Relaxed structures from a DFT study of C on Zr's site in HfZrO4 (Cmmm)

They can include metastable forms and reference structures, such as a clean host or a free molecule. Learned potentials proposed many of the starting structures, and made any amorphous part.

A periodic cell (CHf12O48Zr11, charge +3, net moment 1 μB), relaxed in DD-RSH-CAM:
72
Lattice="6.855 -6.8707 0 -6.855 -6.8707 0 0 0 -9.7154" pbc="T T T"
Hf 0.073 -6.9 -9.701
Hf 6.574 -6.875 -9.71
O -2.125 -7.253 -9.236
O -4.134 -5.872 -8.701
O -3.581 -4.785 -8.274
O -0.024 -12.434 -8.141
Zr 0.037 -10.334 -8.112
O 3.41 -8.98 -8.108
O -3.218 -8.786 -8.103
O 0.129 -8.228 -8.09
C -2.505 -7.726 -8.111
Zr 3.358 -6.845 -8.067
O 0.022 -5.556 -8.112
O 3.389 -4.706 -8.108
Zr 0.009 -3.435 -8.111
O 0 -1.312 -8.145
O -2.162 -7.198 -6.998
O 1.333 -10.354 -6.47
O -1.344 -10.308 -6.521
Hf 0.09 -6.885 -6.501
O 4.7 -6.856 -6.517
O -1.361 -3.449 -6.535
O 1.336 -3.396 -6.486
Hf -0.007 -0.009 -6.491
Hf 3.406 -10.239 -6.439
O 2.096 -6.85 -6.443
Hf 3.425 -3.498 -6.413
O -4.913 -6.888 -6.243
Zr -3.516 -6.887 -5.027
Zr -0.046 -10.329 -4.869
O -3.385 -8.97 -4.88
O 3.423 -8.989 -4.873
O -0.075 -8.186 -4.885
O -0.122 -5.562 -4.915
O -3.35 -4.788 -4.926
Zr -0.045 -3.421 -4.874
O -0.109 -12.417 -4.835
Zr 3.509 -6.866 -4.849
O 3.438 -4.747 -4.846
O -0.117 -1.335 -4.833
O 1.326 -10.343 -3.27
O -4.71 -6.857 -3.269
Hf -0.012 -6.866 -3.268
O 2.068 -6.827 -3.296
Hf -3.434 -3.504 -3.278
O 1.316 -3.442 -3.263
O -1.353 -10.289 -3.223
Hf -3.44 -10.238 -3.249
O -2.116 -6.868 -3.224
O 4.742 -6.85 -3.199
Hf 6.845 -6.867 -3.243
O -1.34 -3.445 -3.226
Zr -3.372 -6.84 -1.801
O 3.393 -8.943 -1.733
Zr 3.324 -6.841 -1.698
O 0.058 -12.439 -1.573
Zr 0.01 -10.307 -1.632
O -3.476 -8.908 -1.583
O -0.043 -8.182 -1.63
O -0.087 -5.566 -1.581
O -3.409 -4.776 -1.596
O 3.41 -4.731 -1.636
Zr 0.005 -3.435 -1.626
O 0.061 -1.305 -1.577
Hf 3.43 -10.127 -0.11
Hf 3.441 -3.485 -0.069
O -1.333 -10.313 -0.006
O 1.344 -10.26 -0.037
O 2.077 -6.877 -0.022
O 4.643 -6.875 -0.022
O -1.347 -3.396 -0.011
O 1.356 -3.416 0

A periodic cell (CHf12O48Zr11, charge +2), relaxed in DD-RSH-CAM:
72
Lattice="6.855 -6.8707 0 -6.855 -6.8707 0 0 0 -9.7154" pbc="T T T"
Hf 3.444 -10.28 -9.688
Hf -0.04 -6.891 -9.699
O -2.372 -7.112 -9.262
O -0.053 -1.309 -8.159
O 0.004 -12.439 -8.15
Zr 0.035 -10.326 -8.114
O -3.127 -8.895 -8.072
O 3.388 -8.835 -8.124
O 0.059 -8.215 -8.122
C -2.917 -7.525 -8.061
Zr 3.258 -6.821 -8.096
O -0.027 -5.551 -8.114
O 3.393 -4.683 -8.113
O -3.334 -4.52 -8.114
Zr -0.005 -3.436 -8.116
O -4.21 -6.926 -8.011
O -2.233 -7.146 -6.904
O -4.734 -7.014 -6.701
O -1.301 -10.364 -6.481
O 1.337 -10.281 -6.487
Hf 3.446 -10.27 -6.547
Hf -0.03 -6.902 -6.522
Hf 6.752 -6.888 -6.533
O 2.034 -6.833 -6.452
O 4.708 -6.828 -6.52
O 1.356 -3.404 -6.509
O -1.296 -3.342 -6.478
Hf -3.396 -10.316 -6.448
Zr -3.467 -6.853 -4.991
O 0.081 -12.442 -4.905
Zr 0.02 -10.314 -4.88
O -3.414 -8.939 -4.871
O -0.065 -8.185 -4.88
Zr 3.451 -6.88 -4.87
O -0.124 -5.554 -4.926
O -3.396 -4.795 -4.927
O 3.437 -4.736 -4.861
Zr 0.015 -3.422 -4.886
O 0.051 -1.295 -4.88
O 3.431 -8.935 -4.814
O -2.116 -6.866 -3.352
Hf 0.017 -13.722 -3.255
Hf -3.414 -10.29 -3.256
O -1.322 -10.331 -3.252
O 1.349 -10.314 -3.252
O -4.669 -6.859 -3.28
Hf 0.007 -6.848 -3.28
O 2.06 -6.806 -3.276
O 1.342 -3.458 -3.251
Hf -3.409 -3.422 -3.265
O -1.314 -3.409 -3.254
O 4.766 -6.824 -3.241
Zr -3.27 -6.853 -1.795
O 3.419 -8.935 -1.697
Zr 3.35 -6.881 -1.68
O 0.083 -12.438 -1.591
Zr 0.019 -10.304 -1.635
O -3.44 -8.902 -1.613
O -0.129 -8.169 -1.64
O -0.183 -5.566 -1.602
O -3.407 -4.821 -1.588
O 3.427 -4.725 -1.629
Zr 0.011 -3.421 -1.629
O 0.064 -1.289 -1.604
O 1.998 -6.828 -0.057
O -1.309 -10.35 -0.031
Hf -3.395 -10.311 -0.045
O 1.337 -10.274 -0.033
Hf 6.565 -6.869 -0.009
O 4.637 -6.814 -0.022
O -1.302 -3.352 -0.042
O 1.359 -3.404 -0.006

A periodic cell (CHf12O48Zr11, charge +1, net moment 1 μB), relaxed in DD-RSH-CAM:
72
Lattice="6.855 -6.8707 0 -6.855 -6.8707 0 0 0 -9.7154" pbc="T T T"
Hf 6.577 -6.863 -9.697
Hf -3.411 -3.426 -9.68
O -2.061 -7.203 -9.394
O -4.058 -6.946 -8.568
C -2.829 -7.499 -8.282
O -3.183 -8.84 -8.202
O 0.001 -12.429 -8.126
Zr 0.057 -10.324 -8.109
O 3.397 -8.867 -8.107
O 0.138 -8.22 -8.107
Zr 3.285 -6.838 -8.062
O 0.018 -5.541 -8.121
O 3.384 -4.674 -8.105
O -3.421 -4.584 -8.114
Zr 0.013 -3.428 -8.108
O -0.02 -1.302 -8.132
O -2.269 -7.101 -7.058
O -1.323 -10.308 -6.52
Hf 3.425 -10.305 -6.538
Hf -0.012 -6.892 -6.542
Hf 6.804 -6.871 -6.481
O 4.678 -6.824 -6.515
O -1.316 -3.38 -6.508
O 1.346 -3.363 -6.483
Hf -3.409 -10.299 -6.448
O 1.321 -10.311 -6.449
O 2.033 -6.83 -6.431
O -4.98 -6.902 -6.122
Zr -3.46 -6.85 -5.079
Zr -0.034 -10.318 -4.87
O -3.354 -8.947 -4.88
O -0.107 -8.174 -4.896
Zr 3.49 -6.887 -4.851
O -0.149 -5.551 -4.935
O -3.341 -4.765 -4.909
O 3.439 -4.718 -4.883
Zr -0.04 -3.403 -4.876
O -0.124 -12.399 -4.826
O 3.431 -8.949 -4.817
O -0.148 -1.325 -4.811
Hf -3.428 -10.27 -3.265
O 1.333 -10.336 -3.269
Hf -0.001 -6.844 -3.289
O 2.066 -6.81 -3.284
Hf -3.423 -3.445 -3.262
O 1.326 -3.43 -3.267
O -1.338 -10.29 -3.216
Hf -6.823 -6.853 -3.239
O -4.703 -6.861 -3.243
O -2.095 -6.868 -3.245
O 4.747 -6.831 -3.199
O -1.328 -3.443 -3.217
Zr -3.324 -6.863 -1.787
O 3.407 -8.956 -1.681
O -0.021 -8.179 -1.656
Zr 3.346 -6.898 -1.675
O 3.418 -4.737 -1.654
O 0.079 -12.434 -1.563
Zr 0.027 -10.3 -1.63
O -3.46 -8.93 -1.608
O -0.096 -5.553 -1.605
O -3.419 -4.813 -1.568
Zr 0.017 -3.424 -1.62
O 0.053 -1.294 -1.572
Hf 3.462 -3.477 -0.068
O -1.304 -10.344 -0.022
O 1.342 -10.273 -0.032
Hf 0.017 -6.896 -0.007
O 2.058 -6.832 -0.034
O 4.652 -6.818 -0.004
O -1.304 -3.375 -0.021
O 1.362 -3.411 -0.004

A periodic cell (CHf12O48Zr11), relaxed in DD-RSH-CAM:
72
Lattice="6.855 -6.8707 0 -6.855 -6.8707 0 0 0 -9.7154" pbc="T T T"
O 1.362 -10.36 -9.712
Hf -3.417 -10.28 -9.671
O -1.306 -10.335 -9.709
Hf 0.118 -6.865 -9.692
O 2.104 -6.914 -9.714
O -1.323 -3.453 -9.696
O -2.127 -6.556 -9.221
O -0.036 -12.425 -8.095
Zr 0.008 -10.328 -8.095
O -3.42 -9.139 -8.095
O 3.419 -9.082 -8.095
O 0.039 -8.207 -8.096
Zr 3.517 -6.888 -8.095
C -2.489 -6.055 -8.098
O 0.138 -5.522 -8.097
O -3.187 -4.978 -8.097
O 3.431 -4.853 -8.095
Zr 0.059 -3.403 -8.095
O -0.014 -1.327 -8.095
O -2.123 -6.556 -6.979
O 1.362 -10.362 -6.479
Hf -3.418 -10.279 -6.52
O -1.306 -10.334 -6.481
Hf -6.837 -6.872 -6.47
Hf 0.116 -6.865 -6.501
O 2.104 -6.914 -6.478
O 4.721 -6.914 -6.454
O -1.323 -3.454 -6.495
Hf 3.448 -10.26 -6.401
O 1.331 -3.439 -6.447
O -4.895 -6.85 -6.22
Zr -0.011 -10.335 -4.86
O -3.363 -8.965 -4.882
O 3.432 -9.001 -4.854
O -0.083 -8.193 -4.913
Zr -3.536 -6.879 -4.887
O -0.037 -5.569 -4.879
O -3.389 -4.773 -4.858
Zr -0.005 -3.436 -4.856
O -0.098 -12.409 -4.821
Zr 3.41 -6.824 -4.834
O 3.425 -4.778 -4.816
O -0.079 -1.355 -4.835
Hf -3.419 -10.286 -3.237
O -1.321 -10.28 -3.238
O 1.336 -10.311 -3.238
O -4.764 -6.876 -3.236
O -2.12 -6.866 -3.236
Hf -0.101 -6.892 -3.239
O 2.061 -6.913 -3.238
O 4.721 -6.906 -3.238
Hf 6.803 -6.895 -3.237
Hf -3.421 -3.476 -3.238
O -1.336 -3.473 -3.238
O 1.334 -3.418 -3.238
O -0.099 -12.409 -1.654
O 3.425 -4.779 -1.659
Zr -0.011 -10.335 -1.616
O -3.363 -8.965 -1.592
O 3.432 -9.001 -1.622
O -0.083 -8.193 -1.564
Zr -3.531 -6.878 -1.58
Zr 3.41 -6.824 -1.642
O -0.036 -5.569 -1.598
O -3.39 -4.772 -1.617
Zr -0.005 -3.436 -1.62
O -0.08 -1.355 -1.64
O -4.896 -6.85 -0.255
Hf 3.448 -10.259 -0.074
Hf -6.838 -6.872 -0.005
O 4.721 -6.914 -0.021
O 1.331 -3.439 -0.029

A periodic cell (CHf12O48Zr11, charge -1, net moment 1 μB), relaxed in DD-RSH-CAM:
72
Lattice="6.855 -6.8707 0 -6.855 -6.8707 0 0 0 -9.7154" pbc="T T T"
O 1.342 -10.368 -9.709
Hf -3.428 -10.281 -9.676
O 4.739 -6.931 -9.713
O -1.353 -3.506 -9.702
O -0.054 -12.425 -8.108
Zr -0.021 -10.308 -8.103
O -3.43 -9.134 -8.104
O 3.439 -9.092 -8.105
O 0.028 -8.226 -8.103
Zr 3.36 -6.889 -8.14
O 0.041 -5.564 -8.097
O 3.431 -4.856 -8.1
Zr 0.017 -3.465 -8.104
O -0.003 -1.35 -8.093
O -3.639 -4.97 -7.937
C -3.976 -6.142 -7.696
O -4.66 -6.56 -6.749
Hf -3.418 -10.276 -6.533
O -1.313 -10.335 -6.466
O 1.342 -10.311 -6.487
Hf -0.019 -6.894 -6.482
O 2.129 -6.939 -6.478
O 4.748 -6.93 -6.486
Hf 6.715 -6.877 -6.518
O -1.347 -3.477 -6.486
O 1.325 -3.476 -6.488
Hf 3.427 -10.199 -6.375
O -1.957 -6.857 -6.227
O 0.017 -12.445 -4.9
Zr 0.018 -10.318 -4.863
O -3.465 -8.986 -4.881
O -3.437 -4.761 -4.869
Zr 0.028 -3.482 -4.869
O 0.074 -1.342 -4.933
O 3.426 -8.985 -4.817
O 0.09 -8.242 -4.841
Zr -3.256 -6.898 -4.789
Zr 3.399 -6.821 -4.838
O 0.123 -5.552 -4.836
O 3.432 -4.78 -4.843
O -1.326 -10.293 -3.258
Hf -6.777 -6.905 -3.268
O -4.744 -6.879 -3.251
O 4.779 -6.918 -3.279
O -1.327 -3.472 -3.262
O 1.34 -10.368 -3.24
Hf -3.427 -10.303 -3.24
O -2.045 -6.888 -3.24
Hf 0.042 -6.908 -3.229
O 2.136 -6.908 -3.23
Hf -3.425 -3.516 -3.233
O 1.329 -3.421 -3.244
O -0.082 -12.434 -1.672
O 0.101 -5.552 -1.653
O 3.445 -4.792 -1.658
O -0.04 -1.37 -1.651
Zr -0.006 -10.338 -1.629
O -3.443 -9.021 -1.618
O 3.44 -9.019 -1.615
O 0.085 -8.249 -1.641
Zr 3.496 -6.838 -1.631
O -3.421 -4.764 -1.619
Zr 0.001 -3.474 -1.63
Zr -3.456 -6.914 -1.462
O -1.964 -6.859 -0.232
Hf 3.42 -10.273 -0.088
O -4.888 -6.802 -0.146
O -1.317 -10.329 -0.016
Hf -0.042 -6.892 -0.013
O 2.13 -6.924 -0.036
O 1.312 -3.461 -0.013
Hf 0.018 -0.024 -0.033

A periodic cell (CHf12O48Zr11, charge -2), relaxed in DD-RSH-CAM:
72
Lattice="6.855 -6.8707 0 -6.855 -6.8707 0 0 0 -9.7154" pbc="T T T"
O 1.363 -10.352 -9.708
Hf -3.426 -10.269 -9.678
O -1.359 -3.481 -9.707
O -0.016 -12.429 -8.1
Zr -0.009 -10.326 -8.1
O -3.426 -9.149 -8.1
O 3.429 -9.094 -8.1
O 0.015 -8.236 -8.099
Zr 3.429 -6.876 -8.1
C -3.433 -6.179 -8.094
O 0.02 -5.559 -8.1
O -3.426 -5.013 -8.089
O 3.429 -4.844 -8.1
Zr 0.013 -3.455 -8.1
O -0.011 -1.365 -8.099
O 1.363 -10.351 -6.491
Hf -3.426 -10.269 -6.523
O -1.31 -10.329 -6.477
Hf -0.023 -6.897 -6.474
O 2.128 -6.934 -6.475
O 4.73 -6.934 -6.475
O -1.359 -3.479 -6.491
O 1.313 -3.46 -6.477
Hf 0.026 -0.026 -6.473
Hf 3.429 -10.158 -6.344
O -4.9 -6.819 -6.227
O -1.952 -6.823 -6.228
Zr -0.004 -10.343 -4.856
O -3.426 -9.017 -4.864
Zr -3.426 -6.909 -4.937
O -3.424 -4.727 -4.887
Zr 0.008 -3.472 -4.856
O -0.106 -12.42 -4.838
O 3.429 -8.975 -4.804
O 0.073 -8.252 -4.845
Zr 3.429 -6.803 -4.847
O 0.107 -5.55 -4.838
O 3.429 -4.772 -4.84
O -0.069 -1.381 -4.845
O 1.34 -10.379 -3.242
Hf -3.426 -10.295 -3.242
O -1.325 -10.287 -3.242
Hf -6.817 -6.902 -3.242
O -4.777 -6.866 -3.243
O -2.075 -6.866 -3.243
Hf -0.035 -6.902 -3.241
O 2.111 -6.887 -3.242
O 4.747 -6.888 -3.242
Hf -3.425 -3.547 -3.242
O -1.336 -3.508 -3.242
O 1.328 -3.417 -3.242
O 3.429 -8.976 -1.678
O -0.106 -12.42 -1.646
Zr -0.004 -10.343 -1.628
O -3.426 -9.018 -1.621
O 0.075 -8.252 -1.64
Zr 3.429 -6.804 -1.637
O 0.108 -5.55 -1.646
O 3.429 -4.773 -1.645
O -3.425 -4.728 -1.596
Zr 0.008 -3.472 -1.627
O -0.071 -1.381 -1.64
Zr -3.426 -6.91 -1.548
O -4.903 -6.823 -0.263
O -1.949 -6.827 -0.263
Hf 3.429 -10.159 -0.14
O -1.31 -10.329 -0.007
Hf -0.022 -6.898 -0.011
O 2.128 -6.934 -0.009
O 4.73 -6.934 -0.009
O 1.313 -3.459 -0.006
Hf 0.025 -0.027 -0.011

A periodic cell (CHf12O48Zr11, charge +1, net moment 1 μB), relaxed in DD-RSH-CAM:
72
Lattice="6.855 -6.8707 0 -6.855 -6.8707 0 0 0 -9.7154" pbc="T T T"
O 1.35 -10.301 -9.69
Hf 6.748 -6.878 -9.696
O 1.332 -3.413 -9.707
O -4.719 -7.178 -9.225
O -0.029 -12.407 -8.1
Zr -0.012 -10.284 -8.099
O 3.436 -8.91 -8.099
O -3.66 -8.758 -8.101
O 0.049 -8.192 -8.1
C -4.358 -7.678 -8.102
Zr 3.35 -6.816 -8.099
O 0.033 -5.544 -8.1
O -3.45 -4.714 -8.1
O 3.445 -4.649 -8.099
Zr -0.021 -3.467 -8.1
O -0.127 -1.354 -8.1
O -4.722 -7.178 -6.981
O -1.345 -10.25 -6.479
O 1.35 -10.302 -6.51
Hf -0.01 -6.871 -6.475
Hf 6.75 -6.878 -6.504
O 2.15 -6.83 -6.461
O 4.758 -6.831 -6.484
O -1.351 -3.46 -6.481
O 1.332 -3.412 -6.492
Hf 3.43 -10.194 -6.433
Hf 3.42 -3.452 -6.409
O -1.955 -6.874 -6.233
O 0.093 -12.421 -4.917
Zr 0.023 -10.285 -4.86
O -3.453 -8.949 -4.864
Zr -3.307 -6.844 -4.897
O -3.475 -4.74 -4.895
O 3.434 -4.718 -4.859
Zr 0.011 -3.444 -4.856
O 0.035 -1.31 -4.884
O 3.445 -8.948 -4.824
O 0.112 -8.211 -4.833
Zr 3.457 -6.848 -4.836
O 0.093 -5.519 -4.837
O -1.318 -10.301 -3.242
O 1.338 -10.331 -3.242
Hf -3.425 -10.228 -3.242
Hf -6.739 -6.86 -3.242
O -4.72 -6.857 -3.242
Hf 0.061 -6.858 -3.241
O -2.083 -6.847 -3.24
O 2.149 -6.827 -3.242
O 4.8 -6.808 -3.242
Hf -3.427 -3.481 -3.242
O -1.33 -3.453 -3.242
O 1.339 -3.394 -3.242
O 3.444 -8.948 -1.66
O 0.113 -8.211 -1.651
O 0.094 -12.421 -1.567
Zr 0.023 -10.285 -1.625
O -3.453 -8.95 -1.619
Zr -3.312 -6.845 -1.579
Zr 3.457 -6.848 -1.649
O 0.094 -5.519 -1.646
O -3.476 -4.74 -1.587
O 3.434 -4.718 -1.626
Zr 0.011 -3.443 -1.628
O 0.035 -1.31 -1.6
O -1.953 -6.875 -0.251
Hf 3.42 -3.454 -0.075
O -1.345 -10.251 -0.005
Hf 3.429 -10.193 -0.05
Hf -0.008 -6.871 -0.009
O 2.15 -6.831 -0.022
O 4.757 -6.829 0
O -1.351 -3.461 -0.004
